Relaxed structures: MoRe

The crystal structure of MoRe at 16 GPa was changed from P3m1 to Cmmm, CsCl type or CuPt type. The composition was held, and the atoms and the lattice relaxed at 16 GPa within each structure's symmetry.

MoRe (Cmmm), at 16 GPa, relaxed in PBE (GPAW):
{"group": "Cmmm", "cell": {"a": 3.081, "b": 4.359, "c": 4.364}, "sites": [["Mo", "2a", 0, 0, 0], ["Re", "2c", 0, 0.5, 0.5]]}

MoRe (Pm-3m), at 16 GPa, relaxed in PBE (GPAW):
{"group": "Pm-3m", "cell": {"a": 3.084}, "sites": [["Mo", "1b", 0.5, 0.5, 0.5], ["Re", "1a", 0, 0, 0]]}

MoRe (R-3m), at 16 GPa, relaxed in PBE (GPAW):
{"group": "R-3m", "cell": {"a": 2.747, "c": 13.479}, "sites": [["Mo", "3b", 0, 0, 0.5], ["Re", "3a", 0, 0, 0]]}
